Relaxed structures: Ag2VAsO6

In Ag2VAsO6, one As atom in 4 was replaced by P, Ti or Ge. All runs used one cell of 40 atoms, in which the atoms and the lattice relaxed.

Ag2VAsO6 (P-1), relaxed in r2SCAN:
{"group": "P-1", "cell": {"a": 6.378, "b": 6.425, "c": 7.101, "alpha": 64.07, "beta": 87.23, "gamma": 89.44}, "sites": [["Ag", "2i", 0.385, 0.1118, 0.7877], ["Ag", "2i", 0.4046, 0.6874, 0.651], ["As", "2i", 0.1495, 0.6536, 0.1905], ["O", "2i", 0.0034, 0.8336, 0.259], ["O", "2i", 0.0049, 0.4074, 0.2784], ["O", "2i", 0.189, 0.7754, 0.9257], ["O", "2i", 0.2047, 0.9982, 0.4995], ["O", "2i", 0.2679, 0.2095, 0.0907], ["O", "2i", 0.3804, 0.6023, 0.3077], ["V", "2i", 0.0797, 0.1192, 0.2701]]}

P substituting for As in Ag2VAsO6 (P-1), 1 in 4, relaxed in r2SCAN:
40
Lattice="3.0738 0.2162 -6.3282 6.367 -6.347 0.0205 -6.3898 -6.3785 -0.0165" pbc="T T T"
O 1.425 -4.983 -5.885
O 7.726 -4.96 -5.824
O 1.437 -1.536 -5.761
O 1.404 -7.903 -5.732
As -1.71 -7.135 -5.113
P 4.661 -7.139 -5.121
Ag 3.135 -3.774 -4.951
Ag 3.113 -10.124 -4.847
O 3.395 -6.336 -4.733
O -3.084 -6.229 -4.722
V 1.495 -6.735 -4.613
V 7.779 -6.72 -4.616
O 5.878 -6.348 -4.594
O 4.623 -8.527 -4.468
O -0.392 -6.244 -4.548
O -1.767 -8.636 -4.35
Ag -0.067 -3.675 -4.278
Ag -0.04 -10.012 -4.16
O 1.475 -11.319 -3.19
O 1.533 -4.952 -3.213
O 1.507 -1.206 -3.159
O 1.553 -7.567 -3.134
Ag 3.126 -8.774 -2.083
Ag 3.095 -2.454 -2.143
O -1.559 -3.884 -2.016
O 4.831 -3.843 -1.926
O -2.926 -6.273 -1.811
O 3.445 -6.247 -1.769
V -4.797 -5.8 -1.727
V 1.586 -5.766 -1.72
O -0.257 -6.304 -1.649
O 6.103 -6.273 -1.582
Ag -0.017 -2.419 -1.37
Ag 0.003 -8.796 -1.232
As -1.614 -5.38 -1.243
As 4.748 -5.347 -1.179
O 1.625 -10.972 -0.592
O 1.606 -4.568 -0.629
O -4.71 -7.546 -0.469
O 1.655 -7.479 -0.333

P substituting for As in Ag2VAsO6 (P-1), 1 in 4, relaxed in PBEsol:
40
Lattice="3.1355 0.3031 -6.4348 6.2925 -6.2356 0.0136 -6.4306 -6.382 0.1132" pbc="T T T"
O 1.525 -4.847 -5.88
O 7.791 -4.767 -5.897
O 1.463 -7.734 -5.753
O 1.607 -1.423 -5.83
P 4.679 -7.01 -5.193
As -1.67 -7.033 -5.106
Ag 3.229 -3.62 -5.109
Ag 3.145 -9.939 -5.005
V 7.799 -6.503 -4.685
O 3.431 -6.228 -4.687
O 5.911 -6.195 -4.738
O 4.707 -8.423 -4.557
V 1.528 -6.568 -4.628
O -3.025 -6.14 -4.582
O -0.346 -6.092 -4.619
O -1.659 -8.566 -4.358
Ag 0.101 -3.44 -3.984
Ag 0.088 -9.703 -3.831
O 1.505 -4.862 -3.191
O 1.547 -1.142 -3.211
O 1.382 -11.202 -3.117
O 1.516 -7.433 -3.133
Ag 2.892 -8.828 -2.356
Ag 2.951 -2.533 -2.439
O -1.694 -3.8 -1.89
O 4.673 -3.714 -1.896
O -0.352 -6.24 -1.695
O 3.343 -6.199 -1.682
O 5.991 -6.162 -1.694
V 1.499 -5.729 -1.7
O -3.009 -6.27 -1.641
V -4.873 -5.825 -1.636
Ag -0.093 -2.415 -1.256
As 4.652 -5.251 -1.164
Ag -0.163 -8.714 -1.097
As -1.688 -5.334 -1.148
O 1.475 -4.547 -0.588
O 1.418 -10.887 -0.501
O -4.833 -7.544 -0.372
O 1.503 -7.427 -0.309

Ti substituting for As in Ag2VAsO6 (P-1), 1 in 4, relaxed in r2SCAN:
40
Lattice="3.1583 0.3029 -6.4836 6.47 -6.221 0.0795 -6.5061 -6.2608 0.1061" pbc="T T T"
O 8.036 -4.712 -5.976
O 1.428 -4.737 -5.912
O 1.42 -7.643 -5.833
O 1.597 -1.427 -5.83
Ti 4.823 -6.929 -5.183
Ag 3.215 -9.766 -5.096
As -1.706 -6.909 -5.128
Ag 3.189 -3.598 -5.078
V 1.517 -6.533 -4.651
O 3.299 -6.073 -4.711
V 8.026 -6.484 -4.618
O -3.057 -6.007 -4.645
O -0.382 -6.02 -4.593
O 6.274 -5.988 -4.622
O 4.804 -8.547 -4.389
O -1.739 -8.433 -4.39
Ag 0.018 -9.751 -4.044
Ag 0.006 -3.531 -3.91
O 1.511 -7.455 -3.209
O 1.605 -1.122 -3.206
O 1.523 -4.835 -3.098
O 1.595 -10.983 -3.025
Ag 3.055 -8.708 -2.314
Ag 3.105 -2.453 -2.334
O -1.678 -3.715 -1.852
O 4.868 -3.703 -1.929
O -3.01 -6.142 -1.664
O 3.514 -6.115 -1.704
O 6.2 -6.109 -1.673
V -4.883 -5.673 -1.668
O -0.335 -6.121 -1.587
V 1.59 -5.722 -1.617
Ag -0.049 -8.617 -1.191
As 4.843 -5.226 -1.181
Ag -0.06 -2.384 -1.215
As -1.696 -5.244 -1.109
O 1.629 -7.407 -0.535
O 1.632 -4.582 -0.471
O 1.593 -10.762 -0.429
O -4.872 -7.408 -0.339

Ti substituting for As in Ag2VAsO6 (P-1), 1 in 4, relaxed in PBEsol:
40
Lattice="3.2222 0.3682 -6.5283 6.4341 -6.1568 0.0643 -6.5084 -6.2343 0.2341" pbc="T T T"
O 1.537 -4.597 -5.871
O 1.703 -1.32 -5.887
O 1.622 -10.807 -5.758
O 1.524 -7.477 -5.817
Ti 4.866 -6.81 -5.194
Ag 3.306 -3.475 -5.196
Ag 3.317 -9.628 -5.052
As -1.634 -6.819 -5.068
V 8.065 -6.338 -4.664
O 6.321 -5.851 -4.707
V 1.601 -6.386 -4.614
O -0.301 -5.889 -4.6
O 3.376 -5.936 -4.639
O -2.973 -5.933 -4.49
O 4.9 -8.419 -4.38
O -1.608 -8.372 -4.341
Ag 0.123 -9.543 -3.764
Ag 0.077 -3.432 -3.797
O 1.548 -7.341 -3.175
O 1.629 -1.087 -3.245
O 1.527 -4.762 -3.048
O 1.583 -10.884 -2.934
Ag 2.999 -2.528 -2.518
Ag 2.984 -8.673 -2.361
O 4.75 -3.625 -1.913
O 6.144 -6.031 -1.751
O -1.745 -3.658 -1.793
O -0.373 -6.076 -1.594
O 3.465 -6.104 -1.622
V -4.905 -5.667 -1.557
V 1.549 -5.707 -1.581
O -3.045 -6.14 -1.521
As 4.795 -5.166 -1.163
Ag -0.118 -2.369 -1.179
Ag -0.149 -8.569 -1.055
As -1.72 -5.201 -1.039
O 1.539 -7.388 -0.499
O 1.585 -4.589 -0.407
O 1.525 -10.702 -0.322
O -4.938 -7.393 -0.248

Ge substituting for As in Ag2VAsO6 (P-1), 1 in 4, spin-polarized, relaxed in r2SCAN:
40
Lattice="3.0985 0.2115 -6.4307 6.4409 -6.2714 0.0336 -6.4338 -6.2673 -0.0082" pbc="T T T"
O 7.877 -4.87 -5.978
O 1.391 -4.854 -5.95
O 1.369 -7.79 -5.817
O 1.52 -1.559 -5.765
Ag 3.095 -9.889 -5.202
Ge 4.737 -7.08 -5.226
As -1.71 -6.982 -5.168
Ag 3.16 -3.743 -4.966
O 3.297 -6.186 -4.776
O -3.081 -6.069 -4.77
V 1.497 -6.636 -4.682
V 7.916 -6.646 -4.625
O 6.113 -6.196 -4.613
O -0.393 -6.099 -4.6
O 4.692 -8.678 -4.492
Ag -0.161 -10.016 -4.382
O -1.785 -8.479 -4.395
Ag 0.01 -3.554 -4.011
O 1.544 -11.103 -3.209
O 1.511 -7.5 -3.2
O 1.535 -4.872 -3.19
O 1.586 -1.19 -3.162
Ag 3.096 -8.754 -2.396
Ag 3.185 -2.396 -2.135
O -1.501 -10.042 -1.987
O -1.595 -3.723 -1.94
O 3.516 -6.158 -1.813
O -2.944 -6.129 -1.814
V -4.823 -5.685 -1.783
V 1.619 -5.728 -1.698
O 6.187 -6.219 -1.645
O -0.282 -6.149 -1.633
Ag 0.036 -8.662 -1.299
As -1.642 -5.251 -1.195
As 4.837 -5.292 -1.237
Ag 0.015 -2.426 -1.194
O 1.634 -10.795 -0.617
O 1.677 -7.433 -0.551
O 1.686 -4.563 -0.575
O -4.743 -7.412 -0.426

Ge substituting for As in Ag2VAsO6 (P-1), 1 in 4, spin-polarized, relaxed in PBEsol:
40
Lattice="3.188 0.3317 -6.501 6.4003 -6.1788 0.045 -6.4693 -6.2519 0.1817" pbc="T T T"
O 8.025 -4.653 -5.974
O 1.525 -4.659 -5.891
O 1.648 -1.385 -5.858
O 1.516 -7.56 -5.782
Ge 4.803 -6.886 -5.208
Ag 3.316 -3.553 -5.171
Ag 3.226 -9.703 -5.099
As -1.636 -6.864 -5.09
V 7.967 -6.415 -4.67
O 3.39 -5.974 -4.656
O 6.195 -5.949 -4.698
V 1.599 -6.429 -4.619
O -0.305 -5.933 -4.616
O -2.99 -5.988 -4.54
O 4.8 -8.472 -4.426
O -1.609 -8.409 -4.348
Ag 0.09 -3.416 -3.86
Ag 0.101 -9.607 -3.808
O 1.601 -1.123 -3.221
O 1.541 -7.346 -3.147
O 1.527 -4.772 -3.106
O 1.542 -10.965 -3.018
Ag 3.006 -2.534 -2.508
Ag 2.996 -8.687 -2.411
O 4.752 -3.641 -1.904
O -1.714 -3.679 -1.846
O 3.441 -6.118 -1.665
O 6.11 -6.079 -1.737
O -3.014 -6.163 -1.583
O -0.354 -6.103 -1.628
V -4.874 -5.7 -1.602
V 1.544 -5.696 -1.631
As 4.768 -5.194 -1.176
Ag -0.099 -2.39 -1.186
Ag -0.129 -8.59 -1.074
As -1.701 -5.218 -1.084
O 1.556 -7.402 -0.474
O 1.579 -4.558 -0.477
O 1.528 -10.746 -0.397
O -4.887 -7.417 -0.296
